Relaxed structures from a DFT study of Na on Hf's site in HfO2 (Pca21)

They can include metastable forms and reference structures, such as a clean host or a free molecule. Learned potentials proposed many of the starting structures, and made any amorphous part.

A periodic cell (Hf31NaO64, charge -3), relaxed in r2SCAN:
96
Lattice="10.4923 0 0 5.2462 -10.0601 0 5.2462 0 -10.1175" pbc="T T T"
Na 10.64 -8.855 -10.061
Hf 15.916 -3.869 -10.095
Hf 13.299 -1.157 -10.102
O 14.508 -9.873 -8.865
O 11.898 -5.227 -8.853
O 9.273 -4.834 -8.855
O 11.849 -0.217 -8.874
O 19.656 -9.941 -8.797
O 17.139 -5.233 -8.837
O 14.531 -4.851 -8.842
O 6.695 -0.281 -8.765
O 16.443 -7.908 -8.296
O 8.566 -7.193 -8.288
O 13.83 -7.225 -8.328
O 5.938 -2.875 -8.286
O 11.198 -2.87 -8.291
O 8.589 -2.205 -8.297
O 13.832 -2.236 -8.305
O 11.238 -7.862 -8.019
Hf 12.894 -8.902 -7.584
Hf 18.207 -8.921 -7.629
Hf 10.31 -6.216 -7.564
Hf 15.564 -6.217 -7.597
Hf 7.683 -3.863 -7.588
Hf 12.941 -3.876 -7.584
Hf 10.296 -1.177 -7.612
Hf 5.073 -1.132 -7.62
O 11.723 -0.206 -6.361
O 14.337 -9.886 -6.336
O 9.093 -9.85 -6.3
O 6.441 -5.225 -6.315
O 11.699 -5.226 -6.303
O 9.062 -4.833 -6.305
O 14.324 -4.845 -6.321
O 6.449 -0.204 -6.277
O 7.187 -7.892 -5.796
O 15.042 -7.204 -5.795
O 7.171 -2.857 -5.773
O 12.422 -2.866 -5.76
O 4.547 -2.173 -5.772
O 9.803 -2.174 -5.782
O 12.47 -7.934 -5.659
O 9.806 -7.172 -5.719
Hf 15.932 -8.896 -5.094
Hf 13.306 -1.169 -5.057
Hf 10.68 -8.874 -5.042
Hf 8.043 -6.217 -5.037
Hf 13.304 -6.212 -5.039
Hf 5.424 -3.854 -5.047
Hf 10.668 -3.849 -5.039
Hf 8.055 -1.171 -5.049
O 11.899 -0.172 -3.852
O 9.303 -9.889 -3.794
O 14.553 -9.859 -3.822
O 6.706 -5.177 -3.799
O 11.92 -5.215 -3.785
O 9.309 -4.842 -3.782
O 14.545 -4.849 -3.79
O 6.682 -0.193 -3.771
O 5.954 -7.861 -3.32
O 8.594 -7.21 -3.264
O 13.806 -7.2 -3.255
O 8.584 -2.193 -3.285
O 11.184 -7.898 -3.214
O 11.189 -2.851 -3.235
O 5.944 -2.839 -3.248
O 3.321 -2.17 -3.245
Hf 7.651 -8.882 -2.493
Hf 12.96 -8.893 -2.51
Hf 5.062 -6.238 -2.475
Hf 10.317 -6.211 -2.519
Hf 7.7 -3.839 -2.517
Hf 12.934 -3.842 -2.511
Hf 5.074 -1.158 -2.511
Hf 10.33 -1.133 -2.484
O 14.213 -10.014 -1.359
O 1.34 -0.327 -1.356
O 9.102 -9.825 -1.264
O 6.435 -5.166 -1.271
O 11.705 -5.225 -1.265
O 9.064 -4.845 -1.265
O 3.826 -4.741 -1.263
O 6.417 -0.173 -1.26
O 7.232 -7.79 -0.853
O 4.462 -7.09 -0.795
O 12.411 -7.907 -0.698
O 9.833 -7.163 -0.696
O 1.925 -2.891 -0.673
O 7.15 -2.839 -0.723
O 9.794 -2.206 -0.709
O 4.536 -2.138 -0.706
Hf 10.647 -8.884 -0.004
Hf 8.021 -6.224 -0.007
Hf 13.333 -6.216 -0.01
Hf 5.4 -3.836 0.001
Hf 2.747 -1.128 -0.008

A periodic cell (Hf31NaO64, charge -1), relaxed in r2SCAN:
96
Lattice="10.4923 0 0 5.2462 -10.0601 0 5.2462 0 -10.1175" pbc="T T T"
Hf 13.294 -6.1 -10.086
Hf 10.647 -3.841 -10.103
Hf 15.886 -3.813 -10.083
Hf 13.279 -1.137 -10.098
Na 10.613 -9.089 -9.976
Hf 18.405 -6.143 -10.012
O 14.518 -9.876 -8.882
O 9.247 -4.824 -8.854
O 11.834 -0.195 -8.881
O 19.625 -9.972 -8.764
O 11.88 -5.22 -8.842
O 17.114 -5.202 -8.809
O 14.515 -4.859 -8.84
O 6.705 -0.292 -8.756
O 16.464 -7.855 -8.353
O 8.609 -7.216 -8.367
O 13.813 -7.223 -8.352
O 5.936 -2.872 -8.27
O 11.195 -2.867 -8.313
O 13.829 -2.255 -8.314
O 8.594 -2.19 -8.301
O 11.219 -7.89 -7.97
Hf 12.888 -8.899 -7.577
Hf 18.212 -8.928 -7.636
Hf 15.539 -6.221 -7.562
Hf 12.925 -3.857 -7.551
Hf 7.699 -3.824 -7.552
Hf 10.299 -1.176 -7.61
Hf 5.068 -1.135 -7.602
Hf 10.311 -6.222 -7.547
O 14.338 -9.885 -6.352
O 11.727 -0.207 -6.375
O 9.092 -9.847 -6.287
O 6.426 -5.212 -6.313
O 11.685 -5.229 -6.276
O 14.303 -4.857 -6.31
O 9.051 -4.849 -6.3
O 6.452 -0.201 -6.274
O 7.171 -7.88 -5.856
O 15.024 -7.204 -5.793
O 12.401 -2.863 -5.763
O 7.168 -2.848 -5.761
O 4.529 -2.17 -5.785
O 9.793 -2.181 -5.784
O 9.784 -7.174 -5.706
O 12.474 -7.939 -5.618
Hf 15.924 -8.906 -5.122
Hf 5.41 -3.829 -5.071
Hf 8.05 -1.151 -5.053
Hf 13.301 -1.183 -5.072
Hf 10.674 -8.875 -5.047
Hf 8.03 -6.234 -5.046
Hf 13.286 -6.21 -5.001
Hf 10.656 -3.846 -5.016
O 11.892 -0.185 -3.873
O 9.269 -9.877 -3.782
O 14.547 -9.846 -3.834
O 6.676 -5.182 -3.804
O 9.284 -4.845 -3.773
O 14.536 -4.799 -3.787
O 6.661 -0.192 -3.774
O 11.92 -5.222 -3.744
O 6.02 -7.861 -3.409
O 5.951 -2.827 -3.266
O 8.601 -2.17 -3.285
O 11.189 -7.881 -3.205
O 8.565 -7.215 -3.238
O 13.9 -7.193 -3.188
O 11.208 -2.867 -3.204
O 3.312 -2.178 -3.246
Hf 7.649 -8.961 -2.586
Hf 5.198 -6.174 -2.622
Hf 12.962 -8.887 -2.538
Hf 10.29 -6.208 -2.521
Hf 12.945 -3.861 -2.482
Hf 7.701 -3.801 -2.523
Hf 5.067 -1.163 -2.52
Hf 10.319 -1.125 -2.491
O 14.203 -9.995 -1.361
O 1.345 -0.304 -1.367
O 9.054 -9.807 -1.252
O 6.47 -5.08 -1.299
O 6.385 -0.138 -1.264
O 11.642 -5.226 -1.217
O 3.835 -5.078 -1.247
O 9.067 -4.795 -1.245
O 6.895 -7.648 -0.877
O 5.429 -7.288 -0.873
O 4.496 -2.207 -0.762
O 12.497 -7.862 -0.71
O 9.682 -7.21 -0.726
O 1.953 -2.935 -0.651
O 7.142 -2.799 -0.729
O 9.807 -2.16 -0.704
Hf 10.632 -8.887 -0.004
Hf 2.74 -1.132 -0.005

A periodic cell (Hf31NaO64, charge +1, atomic moments summing to 1.7 μB), relaxed in r2SCAN:
96
Lattice="10.4923 0 0 5.2462 -10.0601 0 5.2462 0 -10.1175" pbc="T T T"
Hf 10.637 -3.851 -10.097
Hf 15.888 -3.801 -10.09
Hf 13.276 -1.153 -10.107
Na 10.533 -9.137 -10.041
Hf 13.365 -6.08 -10.038
Hf 18.365 -6.147 -10.005
O 14.535 -9.88 -8.886
O 11.833 -0.202 -8.889
O 19.61 -9.977 -8.765
O 11.858 -5.268 -8.819
O 17.098 -5.194 -8.796
O 14.515 -4.866 -8.83
O 9.214 -4.803 -8.848
O 6.69 -0.236 -8.798
O 16.497 -7.836 -8.369
O 13.816 -7.251 -8.354
O 8.693 -7.243 -8.411
O 5.934 -2.851 -8.28
O 11.18 -2.887 -8.319
O 13.823 -2.259 -8.321
O 8.579 -2.161 -8.292
O 11.192 -7.947 -7.708
Hf 12.987 -8.985 -7.605
Hf 18.203 -8.929 -7.638
Hf 7.678 -3.798 -7.561
Hf 10.317 -1.191 -7.61
Hf 5.067 -1.131 -7.609
Hf 15.551 -6.235 -7.537
Hf 10.254 -6.12 -7.499
Hf 12.91 -3.845 -7.549
O 11.731 -0.196 -6.382
O 14.355 -9.879 -6.343
O 9.097 -9.834 -6.293
O 6.417 -5.208 -6.305
O 11.672 -5.203 -6.253
O 9.042 -4.841 -6.308
O 14.293 -4.848 -6.315
O 6.488 -0.222 -6.293
O 7.152 -7.867 -5.843
O 12.417 -7.87 -5.808
O 15.002 -7.203 -5.767
O 7.17 -2.858 -5.752
O 12.395 -2.855 -5.769
O 4.531 -2.157 -5.797
O 9.795 -2.173 -5.781
O 9.754 -7.149 -5.679
Hf 10.651 -8.885 -5.098
Hf 15.925 -8.903 -5.106
Hf 5.415 -3.809 -5.081
Hf 8.048 -1.163 -5.052
Hf 13.297 -1.186 -5.084
Hf 8.016 -6.228 -5.031
Hf 13.272 -6.147 -5.021
Hf 10.65 -3.819 -4.984
O 11.891 -0.188 -3.885
O 9.273 -9.87 -3.8
O 14.537 -9.853 -3.834
O 6.647 -5.187 -3.795
O 9.272 -4.845 -3.769
O 14.52 -4.789 -3.804
O 6.652 -0.178 -3.804
O 11.922 -5.203 -3.737
O 6 -7.883 -3.33
O 11.202 -7.86 -3.281
O 5.956 -2.835 -3.263
O 3.311 -2.171 -3.254
O 8.598 -2.178 -3.275
O 8.542 -7.207 -3.209
O 13.886 -7.205 -3.24
O 11.212 -2.859 -3.189
Hf 5.149 -6.157 -2.69
Hf 7.697 -8.991 -2.625
Hf 12.944 -8.895 -2.552
Hf 10.294 -6.214 -2.528
Hf 7.707 -3.803 -2.528
Hf 12.938 -3.847 -2.471
Hf 5.068 -1.174 -2.532
Hf 10.316 -1.117 -2.491
O 14.212 -9.968 -1.357
O 1.358 -0.288 -1.38
O 9.072 -9.813 -1.259
O 6.455 -5.165 -1.273
O 6.4 -0.158 -1.279
O 3.849 -5.152 -1.245
O 11.639 -5.219 -1.217
O 9.074 -4.782 -1.238
O 6.927 -7.754 -0.757
O 5.657 -7.213 -0.782
O 4.492 -2.229 -0.775
O 12.488 -7.86 -0.739
O 9.698 -7.209 -0.727
O 7.139 -2.853 -0.723
O 9.808 -2.141 -0.702
O 1.955 -2.932 -0.647
Hf 10.652 -8.89 -0.015
Hf 2.751 -1.136 -0.015

A periodic cell (Hf31NaO64, charge -2, atomic moments summing to 0.9 μB), relaxed in r2SCAN:
96
Lattice="10.4923 0 0 5.2462 -10.0601 0 5.2462 0 -10.1175" pbc="T T T"
Na 10.645 -8.89 -10.055
Hf 15.897 -8.918 -10.108
Hf 13.277 -6.174 -10.094
Hf 18.561 -6.178 -10.112
Hf 15.915 -3.856 -10.089
Hf 10.643 -3.827 -10.116
Hf 13.303 -1.158 -10.098
O 14.507 -9.877 -8.866
O 9.279 -4.838 -8.859
O 11.848 -0.218 -8.875
O 19.647 -9.948 -8.792
O 11.895 -5.221 -8.846
O 17.144 -5.229 -8.836
O 14.539 -4.857 -8.841
O 6.695 -0.281 -8.765
O 16.452 -7.906 -8.306
O 8.579 -7.196 -8.307
O 13.834 -7.223 -8.325
O 5.944 -2.876 -8.283
O 11.201 -2.87 -8.293
O 8.595 -2.202 -8.297
O 13.837 -2.241 -8.307
O 11.239 -7.868 -8.012
Hf 12.897 -8.905 -7.584
Hf 18.218 -8.925 -7.627
Hf 10.315 -6.217 -7.553
Hf 15.573 -6.221 -7.585
Hf 7.691 -3.857 -7.583
Hf 12.944 -3.869 -7.573
Hf 10.301 -1.179 -7.606
Hf 5.077 -1.127 -7.622
O 11.724 -0.202 -6.364
O 9.095 -9.851 -6.295
O 14.339 -9.883 -6.338
O 6.445 -5.22 -6.315
O 11.703 -5.225 -6.297
O 9.067 -4.837 -6.309
O 14.326 -4.848 -6.323
O 6.452 -0.2 -6.279
O 7.178 -7.889 -5.799
O 15.04 -7.2 -5.784
O 7.17 -2.859 -5.77
O 12.418 -2.866 -5.759
O 4.543 -2.17 -5.776
O 9.799 -2.172 -5.78
O 12.466 -7.933 -5.651
O 9.8 -7.172 -5.715
Hf 15.927 -8.9 -5.094
Hf 5.421 -3.845 -5.058
Hf 8.051 -1.17 -5.052
Hf 13.304 -1.17 -5.061
Hf 10.672 -8.876 -5.046
Hf 8.039 -6.218 -5.041
Hf 13.294 -6.204 -5.04
Hf 10.663 -3.845 -5.037
O 11.898 -0.169 -3.858
O 9.295 -9.887 -3.788
O 14.546 -9.858 -3.821
O 6.691 -5.185 -3.794
O 11.913 -5.215 -3.779
O 9.297 -4.84 -3.786
O 14.537 -4.842 -3.8
O 6.671 -0.198 -3.776
O 5.962 -7.862 -3.303
O 8.591 -7.213 -3.263
O 8.582 -2.192 -3.281
O 11.186 -7.897 -3.211
O 13.819 -7.197 -3.237
O 5.942 -2.845 -3.246
O 11.19 -2.849 -3.232
O 3.322 -2.169 -3.244
Hf 7.667 -8.909 -2.527
Hf 12.958 -8.908 -2.532
Hf 5.079 -6.206 -2.531
Hf 10.317 -6.204 -2.54
Hf 7.699 -3.836 -2.519
Hf 12.93 -3.836 -2.508
Hf 5.073 -1.161 -2.513
Hf 10.331 -1.13 -2.481
O 14.21 -10.006 -1.357
O 1.348 -0.319 -1.361
O 9.097 -9.819 -1.258
O 6.427 -5.188 -1.258
O 11.693 -5.23 -1.257
O 3.832 -4.764 -1.268
O 9.064 -4.848 -1.263
O 6.418 -0.167 -1.263
O 7.246 -7.782 -0.842
O 4.468 -7.125 -0.814
O 12.416 -7.876 -0.71
O 9.808 -7.193 -0.707
O 1.926 -2.897 -0.672
O 7.149 -2.845 -0.724
O 9.794 -2.2 -0.71
O 4.53 -2.136 -0.708
Hf 2.738 -1.131 -0.008

A periodic cell (Hf31NaO64, atomic moments summing to 0.9 μB), relaxed in r2SCAN:
96
Lattice="10.4923 0 0 5.2462 -10.0601 0 5.2462 0 -10.1175" pbc="T T T"
Hf 13.315 -6.093 -10.077
Hf 10.647 -3.844 -10.104
Hf 15.885 -3.806 -10.083
Hf 13.276 -1.139 -10.098
Na 10.588 -9.103 -9.977
Hf 18.388 -6.144 -10.009
O 14.521 -9.875 -8.883
O 9.238 -4.817 -8.852
O 11.832 -0.193 -8.879
O 19.62 -9.978 -8.756
O 11.873 -5.233 -8.838
O 17.108 -5.197 -8.804
O 14.512 -4.859 -8.838
O 6.705 -0.288 -8.759
O 16.473 -7.847 -8.357
O 8.626 -7.223 -8.381
O 13.815 -7.227 -8.35
O 5.933 -2.865 -8.27
O 11.187 -2.867 -8.314
O 13.825 -2.26 -8.315
O 8.586 -2.179 -8.304
O 11.222 -7.902 -7.941
Hf 12.922 -8.918 -7.584
Hf 18.211 -8.928 -7.633
Hf 15.543 -6.222 -7.557
Hf 12.918 -3.858 -7.551
Hf 7.692 -3.824 -7.552
Hf 10.306 -1.173 -7.609
Hf 5.055 -1.14 -7.592
Hf 10.3 -6.195 -7.546
O 11.723 -0.202 -6.371
O 14.341 -9.881 -6.346
O 9.087 -9.848 -6.282
O 6.428 -5.21 -6.311
O 11.683 -5.228 -6.272
O 14.302 -4.852 -6.312
O 9.054 -4.847 -6.303
O 6.459 -0.197 -6.282
O 7.16 -7.875 -5.85
O 15.015 -7.203 -5.785
O 12.396 -2.864 -5.766
O 7.166 -2.847 -5.763
O 4.526 -2.168 -5.783
O 9.79 -2.178 -5.785
O 12.453 -7.916 -5.665
O 9.777 -7.18 -5.722
Hf 10.66 -8.883 -5.051
Hf 15.922 -8.904 -5.117
Hf 5.413 -3.824 -5.071
Hf 8.05 -1.155 -5.051
Hf 13.294 -1.187 -5.069
Hf 8.029 -6.227 -5.05
Hf 13.285 -6.187 -5.005
Hf 10.652 -3.838 -5.01
O 11.891 -0.185 -3.867
O 9.269 -9.879 -3.782
O 14.545 -9.845 -3.828
O 6.672 -5.184 -3.804
O 9.281 -4.847 -3.774
O 14.531 -4.795 -3.791
O 6.658 -0.188 -3.782
O 11.919 -5.22 -3.741
O 6.019 -7.859 -3.384
O 5.954 -2.83 -3.265
O 8.602 -2.169 -3.28
O 11.19 -7.872 -3.228
O 8.566 -7.221 -3.248
O 13.902 -7.201 -3.203
O 11.21 -2.864 -3.201
O 3.312 -2.176 -3.245
Hf 7.67 -8.972 -2.592
Hf 5.19 -6.154 -2.64
Hf 12.957 -8.893 -2.536
Hf 10.293 -6.2 -2.519
Hf 12.941 -3.858 -2.479
Hf 7.703 -3.801 -2.522
Hf 5.072 -1.166 -2.522
Hf 10.317 -1.124 -2.487
O 14.21 -9.982 -1.352
O 1.349 -0.295 -1.361
O 9.063 -9.814 -1.255
O 6.467 -5.102 -1.293
O 6.392 -0.143 -1.266
O 11.64 -5.222 -1.215
O 3.84 -5.103 -1.244
O 9.07 -4.793 -1.245
O 6.916 -7.674 -0.857
O 5.488 -7.302 -0.873
O 4.495 -2.215 -0.766
O 12.491 -7.859 -0.72
O 9.68 -7.214 -0.731
O 1.952 -2.934 -0.651
O 7.142 -2.811 -0.726
O 9.805 -2.153 -0.703
Hf 10.638 -8.885 -0.006
Hf 2.752 -1.14 -0.015

A periodic cell (Hf63NaO128, charge -3), relaxed in r2SCAN:
192
Lattice="0 10.0601 10.1175 0 10.0601 -10.1175 -10.4923 10.0601 0" pbc="T T T"
O -6.459 15.274 -8.861
O -1.346 10.181 -8.794
O -3.853 14.918 -8.848
O -9.041 19.841 -8.766
O -1.933 12.936 -8.281
O -7.142 17.92 -8.291
Hf -0.174 8.936 -7.627
Hf -2.777 11.205 -7.622
Hf -5.413 13.919 -7.597
Hf -8.052 16.273 -7.582
O -1.402 10.272 -6.297
O -4.044 14.904 -6.323
O -6.665 15.274 -6.327
O -9.293 19.92 -6.28
O -0.708 7.891 -5.768
O -3.317 12.231 -5.764
O -5.94 12.913 -5.796
O -8.569 17.261 -5.767
O -3.336 17.271 -5.783
O -5.956 17.95 -5.766
O -0.7 12.958 -5.7
O -8.524 22.253 -5.646
Hf -2.433 8.889 -5.061
Hf -5.064 11.238 -5.06
Hf -10.324 16.268 -5.051
Hf -5.074 16.269 -5.057
Hf -7.708 18.956 -5.055
Hf -10.312 21.309 -5.053
Hf -7.691 13.912 -5.049
Hf -2.457 13.916 -5.045
O -1.213 5.215 -3.799
O -3.82 9.879 -3.802
O -6.437 10.228 -3.811
O -1.202 10.257 -3.785
O -9.044 14.934 -3.81
O -3.827 14.917 -3.792
O -6.442 15.288 -3.796
O -1.203 15.278 -3.785
O -9.08 19.933 -3.774
O -3.831 19.934 -3.795
O -6.459 20.317 -3.792
O -9.076 24.97 -3.778
O -4.532 12.236 -3.25
O -7.127 12.905 -3.291
O -1.91 17.92 -3.29
O -1.922 7.9 -3.24
O -1.93 12.93 -3.221
O -9.797 17.277 -3.248
O -4.548 17.273 -3.249
O -7.176 17.957 -3.243
O -9.805 22.291 -3.206
O -7.174 22.998 -3.217
Hf -0.196 3.822 -2.483
Hf -2.802 6.213 -2.534
Hf -5.423 8.898 -2.522
Hf -0.173 8.895 -2.523
Hf -8.08 11.241 -2.488
Hf -2.794 11.235 -2.53
Hf -5.424 13.914 -2.528
Hf -0.179 13.926 -2.519
Hf -8.049 16.265 -2.527
Hf -2.794 16.28 -2.52
Hf -5.43 18.952 -2.525
Hf -8.052 21.306 -2.527
O -1.538 20.168 -1.36
O -1.432 5.333 -1.264
O -4.025 9.876 -1.272
O -6.607 10.294 -1.268
O -1.417 10.262 -1.265
O -4.041 14.906 -1.267
O -9.304 14.956 -1.281
O -6.671 15.28 -1.272
O -1.426 15.275 -1.264
O -9.296 19.945 -1.265
O -4.107 19.951 -1.266
O -6.693 20.307 -1.267
O -9.293 24.955 -1.256
O -0.801 2.981 -0.801
O -8.502 12.331 -0.849
O -3.349 7.228 -0.727
O -5.965 7.893 -0.734
O -0.701 7.924 -0.701
O -3.318 12.228 -0.717
O -0.708 12.924 -0.709
O -5.9 12.953 -0.703
O -8.59 17.284 -0.722
O -3.344 17.266 -0.726
O -5.967 17.945 -0.716
O -0.7 17.923 -0.707
O -8.577 22.295 -0.706
O -3.359 22.288 -0.717
O -5.963 22.984 -0.721
O -8.553 27.274 -0.664
Hf -2.416 3.845 -0.009
Hf -5.082 6.218 0.006
Hf -7.739 8.933 -0.008
Hf -2.456 8.894 -0.001
Hf -5.081 11.238 -0.004
Na -10.348 11.26 0.05
Hf -7.717 13.897 -0.006
Hf -2.458 13.918 0
Hf -10.343 16.266 -0.003
Hf -5.077 16.263 0
Hf -7.711 18.948 0.002
Hf -2.448 18.966 0.019
Hf -10.327 21.299 -0.001
Hf -5.094 21.299 0.003
Hf -7.699 23.988 0
Hf -10.319 26.33 0.027
O -1.226 5.237 1.265
O -3.834 9.879 1.259
O -6.451 10.24 1.251
O -1.214 10.254 1.258
O -9.092 14.902 1.26
O -3.838 14.898 1.259
O -6.454 15.297 1.275
O -1.211 15.25 1.262
O -9.092 19.932 1.251
O -3.9 19.91 1.253
O -6.484 20.313 1.262
O -9.076 24.945 1.275
O -4.537 7.217 1.805
O -1.926 7.89 1.805
O -4.545 12.235 1.818
O -7.156 12.907 1.795
O -1.926 12.909 1.805
O -9.79 17.266 1.815
O -4.552 17.257 1.817
O -7.177 17.949 1.811
O -1.903 17.882 1.805
O -9.794 22.291 1.804
O -4.544 22.288 1.809
O -7.161 22.974 1.799
O -9.802 27.299 1.837
O -9.755 12.252 2.111
Hf -2.802 6.197 2.525
Hf -5.439 8.889 2.53
Hf -0.182 8.887 2.522
Hf -8.092 11.223 2.531
Hf -2.808 11.234 2.533
Hf -5.44 13.913 2.527
Hf -0.174 13.915 2.534
Hf -8.054 16.256 2.532
Hf -2.8 16.257 2.534
Hf -5.429 18.949 2.522
Hf -8.047 21.295 2.519
Hf -0.185 3.844 2.558
O -1.432 5.235 3.811
O -4.046 9.875 3.791
O -6.663 10.242 3.796
O -1.424 10.24 3.777
O -9.285 14.91 3.812
O -4.055 14.901 3.792
O -6.672 15.279 3.795
O -1.422 15.276 3.789
O -9.286 19.937 3.762
O -4.031 19.927 3.784
O -6.662 20.312 3.785
O -9.301 24.964 3.796
O -0.702 7.887 4.323
O -3.337 12.233 4.333
O -5.95 12.926 4.345
O -0.72 12.912 4.315
O -8.577 17.271 4.345
O -3.329 17.262 4.345
O -5.953 17.947 4.332
O -8.573 22.307 4.303
Hf -10.317 21.292 5.046
Hf -2.443 8.884 5.068
Hf -5.081 11.235 5.057
Hf -7.7 13.919 5.082
Hf -2.452 13.914 5.061
Hf -10.322 16.278 5.083
Hf -5.08 16.267 5.058
Hf -7.7 18.959 5.066
O -1.2 10.254 6.294
O -3.835 14.908 6.317
O -6.449 15.282 6.325
O -9.09 19.958 6.267
O -1.941 12.904 6.827
O -9.782 22.32 6.806
O -4.565 12.239 6.859
O -9.79 17.271 6.888
O -4.55 17.275 6.859
O -7.169 17.947 6.864
Hf -0.162 8.933 7.641
Hf -2.795 11.227 7.607
Hf -5.416 13.922 7.595
Hf -8.054 16.285 7.615
O -4.044 14.919 8.845
O -6.662 15.28 8.85
O -9.135 19.789 8.762

A periodic cell (Hf63NaO128, charge -1), relaxed in r2SCAN:
192
Lattice="0 10.0601 10.1175 0 10.0601 -10.1175 -10.4923 10.0601 0" pbc="T T T"
O -1.36 10.153 -8.756
O -3.866 14.943 -8.816
O -6.45 15.277 -8.847
O -9.025 19.832 -8.749
O -1.887 12.92 -8.348
O -7.127 17.914 -8.31
Hf -0.17 8.919 -7.6
Hf -2.767 11.201 -7.612
Hf -5.43 13.92 -7.568
Hf -8.043 16.277 -7.58
O -1.402 10.279 -6.279
O -4.051 14.921 -6.313
O -6.671 15.27 -6.314
O -9.286 19.928 -6.272
O -0.712 7.903 -5.77
O -3.327 12.246 -5.78
O -5.947 12.914 -5.784
O -8.562 17.274 -5.768
O -3.334 17.282 -5.766
O -5.956 17.955 -5.768
O -0.71 12.962 -5.708
O -8.519 22.261 -5.633
Hf -5.053 11.24 -5.062
Hf -7.695 13.897 -5.058
Hf -10.316 16.299 -5.077
Hf -7.703 18.976 -5.053
Hf -2.438 8.892 -5.045
Hf -2.464 13.924 -5.037
Hf -5.082 16.28 -5.042
Hf -10.313 21.316 -5.049
O -1.195 5.268 -3.792
O -3.833 9.884 -3.796
O -6.462 10.248 -3.808
O -1.207 10.256 -3.774
O -9.053 14.933 -3.814
O -3.839 14.918 -3.782
O -6.456 15.29 -3.786
O -1.209 15.281 -3.78
O -9.08 19.943 -3.771
O -3.821 19.938 -3.796
O -6.447 20.341 -3.792
O -9.074 24.976 -3.776
O -4.543 12.241 -3.251
O -7.15 12.91 -3.268
O -9.774 17.29 -3.266
O -1.908 17.927 -3.283
O -1.922 7.889 -3.234
O -1.938 12.929 -3.222
O -4.55 17.28 -3.238
O -7.157 17.995 -3.238
O -9.805 22.3 -3.202
O -7.157 23.007 -3.204
Hf -0.043 3.89 -2.631
Hf -8.076 11.169 -2.591
Hf -2.77 6.191 -2.493
Hf -5.42 8.893 -2.531
Hf -0.173 8.897 -2.528
Hf -2.801 11.241 -2.516
Hf -5.438 13.918 -2.528
Hf -0.183 13.928 -2.51
Hf -8.027 16.317 -2.529
Hf -2.798 16.28 -2.522
Hf -5.413 18.978 -2.521
Hf -8.051 21.315 -2.527
O -4.043 9.869 -1.263
O -1.429 10.241 -1.256
O -6.648 10.328 -1.266
O -4.054 14.894 -1.25
O -9.252 15.051 -1.312
O -6.64 15.329 -1.259
O -1.433 15.282 -1.255
O -9.303 19.95 -1.263
O -4.081 19.994 -1.266
O -1.52 20.18 -1.349
O -6.679 20.33 -1.268
O -9.298 24.962 -1.252
O -1.403 4.987 -1.246
O -8.837 12.495 -0.882
O -10.296 12.85 -0.874
O -3.311 7.183 -0.693
O -0.734 7.839 -0.749
O -5.955 7.923 -0.738
O -3.369 12.248 -0.72
O -6.063 12.91 -0.729
O -0.727 12.916 -0.714
O -8.575 17.318 -0.711
O -3.337 17.273 -0.728
O -0.691 17.936 -0.7
O -5.945 17.976 -0.705
O -8.568 22.302 -0.701
O -3.196 22.326 -0.716
O -5.918 22.996 -0.71
O -8.558 27.293 -0.673
Hf -5.116 6.257 0.017
Hf -7.741 8.937 -0.003
Hf -2.463 8.895 0.006
Hf -5.096 11.239 0.002
Hf -2.462 13.923 0.009
Hf -7.672 14.03 0.031
Hf -10.32 16.266 0.015
Hf -5.054 16.294 0.002
Hf -7.696 18.973 0
Hf -2.443 18.966 0.026
Hf -10.326 21.306 0
Hf -5.069 21.309 0.008
Hf -7.694 23.99 0.005
Hf -10.32 26.329 0.033
Hf -2.572 3.926 0.114
Na -10.37 11.037 0.135
O -9.083 19.938 1.247
O -1.244 5.252 1.264
O -3.837 9.889 1.256
O -6.453 10.247 1.256
O -1.21 10.248 1.251
O -9.094 14.916 1.268
O -3.843 14.904 1.276
O -1.207 15.246 1.268
O -6.466 15.311 1.269
O -3.892 19.924 1.258
O -6.455 20.335 1.254
O -9.065 24.948 1.275
O -4.53 7.231 1.812
O -1.92 7.908 1.812
O -4.551 12.244 1.817
O -7.166 12.925 1.772
O -1.923 12.908 1.809
O -9.788 17.271 1.805
O -4.546 17.261 1.822
O -1.899 17.866 1.804
O -7.172 17.971 1.83
O -9.791 22.291 1.806
O -4.498 22.336 1.778
O -7.148 22.977 1.802
O -9.797 27.294 1.848
O -9.756 12.244 2.131
Hf -5.439 8.9 2.537
Hf -0.172 8.896 2.52
Hf -8.086 11.235 2.548
Hf -2.805 11.239 2.532
Hf -5.432 13.919 2.546
Hf -0.168 13.917 2.535
Hf -2.795 16.254 2.548
Hf -5.415 18.956 2.521
Hf -8.036 21.295 2.507
Hf -0.176 3.843 2.569
Hf -2.792 6.245 2.567
Hf -8.049 16.282 2.556
O -1.433 5.234 3.815
O -4.037 9.886 3.792
O -6.653 10.252 3.798
O -1.41 10.25 3.771
O -9.282 14.916 3.814
O -4.046 14.894 3.822
O -6.662 15.287 3.796
O -1.419 15.273 3.803
O -9.267 19.927 3.753
O -4.019 19.934 3.785
O -6.645 20.314 3.78
O -9.296 24.968 3.799
O -0.7 7.888 4.319
O -5.944 12.927 4.343
O -0.706 12.925 4.333
O -8.576 17.269 4.345
O -5.936 17.949 4.344
O -8.562 22.302 4.274
O -3.313 12.24 4.351
O -3.324 17.266 4.353
Hf -7.68 18.944 5.039
Hf -10.31 21.286 5.01
Hf -2.433 8.896 5.07
Hf -5.067 11.244 5.064
Hf -7.692 13.927 5.091
Hf -2.434 13.915 5.088
Hf -10.328 16.275 5.09
Hf -5.059 16.271 5.079
O -9.075 19.942 6.246
O -1.184 10.259 6.293
O -6.436 15.287 6.331
O -3.802 14.911 6.357
O -9.709 22.321 6.716
O -4.518 12.261 6.867
O -1.831 12.917 6.893
O -9.787 17.275 6.886
O -4.518 17.265 6.895
O -7.156 17.951 6.858
Hf -0.167 8.923 7.644
Hf -2.757 11.233 7.584
Hf -5.41 13.929 7.602
Hf -8.055 16.288 7.616
O -9.134 19.839 8.748
O -4.071 14.936 8.89
O -6.67 15.292 8.861
